Relaxed structures: TiMo5IrAg

In TiMo5IrAg, one Ag atom in 4 was replaced by Pt or Au. All runs used one cell of 32 atoms, in which the atoms and the lattice relaxed.

TiMo5IrAg (Pmm2), relaxed in r2SCAN+rVV10+SOC:
{"group": "Pmm2", "cell": {"a": 4.99, "b": 5.002, "c": 4.965}, "sites": [["Ag", "1a", 0, 0, 0.0137], ["Ir", "1d", 0.5, 0.5, 0.4832], ["Mo", "1b", 0, 0.5, 0.7421], ["Mo", "2e", 0.2552, 0, 0.5114], ["Mo", "2h", 0.5, 0.2575, 0.9928], ["Ti", "1b", 0, 0.5, 0.2525]]}

Pt substituting for Ag in TiMo5IrAg (Pmm2), 1 in 4, relaxed in r2SCAN:
{"group": "Imm2", "cell": {"a": 9.994, "b": 10.019, "c": 9.951}, "sites": [["Ag", "2a", 0, 0, 0.5046], ["Ag", "2b", 0, 0.5, 0.0094], ["Ag", "2b", 0, 0.5, 0.5086], ["Ir", "8e", 0.2498, 0.25, 0.2408], ["Mo", "4c", 0.1265, 0, 0.7553], ["Mo", "4c", 0.1272, 0.5, 0.7573], ["Mo", "4c", 0.1278, 0, 0.2529], ["Mo", "4c", 0.1283, 0.5, 0.2577], ["Mo", "4d", 0, 0.2504, 0.3704], ["Mo", "4d", 0, 0.2506, 0.8726], ["Mo", "8e", 0.2486, 0.1284, 0.9961], ["Mo", "8e", 0.2498, 0.1291, 0.4962], ["Pt", "2a", 0, 0, 0.0081], ["Ti", "4d", 0, 0.2474, 0.1252], ["Ti", "4d", 0, 0.2486, 0.6269]]}

Pt substituting for Ag in TiMo5IrAg (Pmm2), 1 in 4, relaxed in PBEsol:
{"group": "Imm2", "cell": {"a": 9.933, "b": 9.96, "c": 9.88}, "sites": [["Ag", "2a", 0, 0, 0.5045], ["Ag", "2b", 0, 0.5, 0.0082], ["Ag", "2b", 0, 0.5, 0.5076], ["Ir", "8e", 0.2499, 0.25, 0.242], ["Mo", "4c", 0.1261, 0, 0.7554], ["Mo", "4c", 0.1266, 0.5, 0.7566], ["Mo", "4c", 0.1271, 0, 0.2527], ["Mo", "4c", 0.1274, 0.5, 0.2569], ["Mo", "4d", 0, 0.2499, 0.8726], ["Mo", "4d", 0, 0.2502, 0.3705], ["Mo", "8e", 0.2486, 0.1276, 0.9965], ["Mo", "8e", 0.2499, 0.1281, 0.4966], ["Pt", "2a", 0, 0, 0.0073], ["Ti", "4d", 0, 0.2478, 0.125], ["Ti", "4d", 0, 0.249, 0.6265]]}

Pt substituting for Ag in TiMo5IrAg (Pmm2), 1 in 4, relaxed in r2SCAN+rVV10+SOC:
{"group": "Imm2", "cell": {"a": 9.97, "b": 9.989, "c": 9.924}, "sites": [["Ag", "2a", 0, 0, 0.5044], ["Ag", "2b", 0, 0.5, 0.009], ["Ag", "2b", 0, 0.5, 0.5082], ["Ir", "8e", 0.2499, 0.2501, 0.2416], ["Mo", "4c", 0.1263, 0, 0.7552], ["Mo", "4c", 0.1269, 0.5, 0.7569], ["Mo", "4c", 0.1274, 0, 0.2525], ["Mo", "4c", 0.1279, 0.5, 0.2572], ["Mo", "4d", 0, 0.2504, 0.3704], ["Mo", "4d", 0, 0.2505, 0.8726], ["Mo", "8e", 0.2485, 0.128, 0.9965], ["Mo", "8e", 0.2499, 0.1286, 0.4965], ["Pt", "2a", 0, 0, 0.0073], ["Ti", "4d", 0, 0.2474, 0.1251], ["Ti", "4d", 0, 0.2487, 0.6266]]}

Pt substituting for Ag in TiMo5IrAg (Pmm2), 1 in 4, relaxed in HSE06:
{"group": "Imm2", "cell": {"a": 9.952, "b": 9.985, "c": 9.903}, "sites": [["Ag", "2a", 0, 0, 0.5035], ["Ag", "2b", 0, 0.5, 0.0102], ["Ag", "2b", 0, 0.5, 0.509], ["Ir", "8e", 0.2497, 0.2497, 0.2399], ["Mo", "4c", 0.1273, 0, 0.7546], ["Mo", "4c", 0.1282, 0.5, 0.7577], ["Mo", "4c", 0.1293, 0, 0.2523], ["Mo", "4c", 0.13, 0.5, 0.258], ["Mo", "4d", 0, 0.2506, 0.3704], ["Mo", "4d", 0, 0.2512, 0.8731], ["Mo", "8e", 0.2484, 0.1298, 0.9959], ["Mo", "8e", 0.2499, 0.131, 0.4967], ["Pt", "2a", 0, 0, 0.0084], ["Ti", "4d", 0, 0.2469, 0.1258], ["Ti", "4d", 0, 0.2478, 0.6276]]}

Au substituting for Ag in TiMo5IrAg (Pmm2), 1 in 4, relaxed in r2SCAN:
{"group": "Imm2", "cell": {"a": 10.004, "b": 10.037, "c": 9.959}, "sites": [["Ag", "2a", 0, 0, 0.5062], ["Ag", "2b", 0, 0.5, 0.0083], ["Ag", "2b", 0, 0.5, 0.5079], ["Au", "2a", 0, 0, 0.0075], ["Ir", "8e", 0.2497, 0.2497, 0.2407], ["Mo", "4c", 0.1275, 0.5, 0.7564], ["Mo", "4c", 0.1279, 0, 0.7548], ["Mo", "4c", 0.1282, 0.5, 0.2568], ["Mo", "4c", 0.1286, 0, 0.2564], ["Mo", "4d", 0, 0.2506, 0.3709], ["Mo", "4d", 0, 0.2514, 0.8713], ["Mo", "8e", 0.2497, 0.3705, 0.4957], ["Mo", "8e", 0.2498, 0.1291, 0.4964], ["Ti", "4d", 0, 0.2492, 0.6267], ["Ti", "4d", 0, 0.2492, 0.1262]]}

Au substituting for Ag in TiMo5IrAg (Pmm2), 1 in 4, relaxed in PBEsol:
{"group": "Imm2", "cell": {"a": 9.942, "b": 9.975, "c": 9.888}, "sites": [["Ag", "2a", 0, 0, 0.5059], ["Ag", "2b", 0, 0.5, 0.0073], ["Ag", "2b", 0, 0.5, 0.5071], ["Au", "2a", 0, 0, 0.0069], ["Ir", "8e", 0.2498, 0.2498, 0.2418], ["Mo", "4c", 0.1268, 0.5, 0.756], ["Mo", "4c", 0.1273, 0, 0.7547], ["Mo", "4c", 0.1273, 0.5, 0.2561], ["Mo", "4c", 0.1278, 0, 0.256], ["Mo", "4d", 0, 0.2503, 0.3709], ["Mo", "4d", 0, 0.251, 0.8713], ["Mo", "8e", 0.2497, 0.3716, 0.4961], ["Mo", "8e", 0.2498, 0.1281, 0.4967], ["Ti", "4d", 0, 0.2495, 0.6262], ["Ti", "4d", 0, 0.2495, 0.1259]]}

Au substituting for Ag in TiMo5IrAg (Pmm2), 1 in 4, relaxed in r2SCAN+rVV10+SOC:
{"group": "Imm2", "cell": {"a": 9.979, "b": 10.003, "c": 9.933}, "sites": [["Ag", "2a", 0, 0, 0.5058], ["Ag", "2b", 0, 0.5, 0.0081], ["Ag", "2b", 0, 0.5, 0.5077], ["Au", "2a", 0, 0, 0.0069], ["Ir", "8e", 0.2498, 0.2498, 0.2415], ["Mo", "4c", 0.1272, 0.5, 0.7562], ["Mo", "4c", 0.1275, 0, 0.7546], ["Mo", "4c", 0.1277, 0.5, 0.2564], ["Mo", "4c", 0.1281, 0, 0.2558], ["Mo", "4d", 0, 0.2507, 0.3709], ["Mo", "4d", 0, 0.2514, 0.8714], ["Mo", "8e", 0.2498, 0.1287, 0.4966], ["Mo", "8e", 0.2498, 0.3711, 0.496], ["Ti", "4d", 0, 0.2489, 0.126], ["Ti", "4d", 0, 0.2491, 0.6264]]}

Au substituting for Ag in TiMo5IrAg (Pmm2), 1 in 4, relaxed in HSE06:
{"group": "Imm2", "cell": {"a": 9.967, "b": 10.02, "c": 9.904}, "sites": [["Ag", "2a", 0, 0, 0.5048], ["Ag", "2b", 0, 0.5, 0.0093], ["Ag", "2b", 0, 0.5, 0.5089], ["Au", "2a", 0, 0, 0.0067], ["Ir", "8e", 0.2496, 0.2492, 0.2395], ["Mo", "4c", 0.1291, 0.5, 0.7565], ["Mo", "4c", 0.1294, 0, 0.754], ["Mo", "4c", 0.1302, 0.5, 0.2572], ["Mo", "4c", 0.1306, 0, 0.256], ["Mo", "4d", 0, 0.252, 0.3716], ["Mo", "4d", 0, 0.2525, 0.8722], ["Mo", "8e", 0.2495, 0.1309, 0.4969], ["Mo", "8e", 0.2499, 0.3687, 0.495], ["Ti", "4d", 0, 0.2479, 0.6277], ["Ti", "4d", 0, 0.248, 0.1273]]}
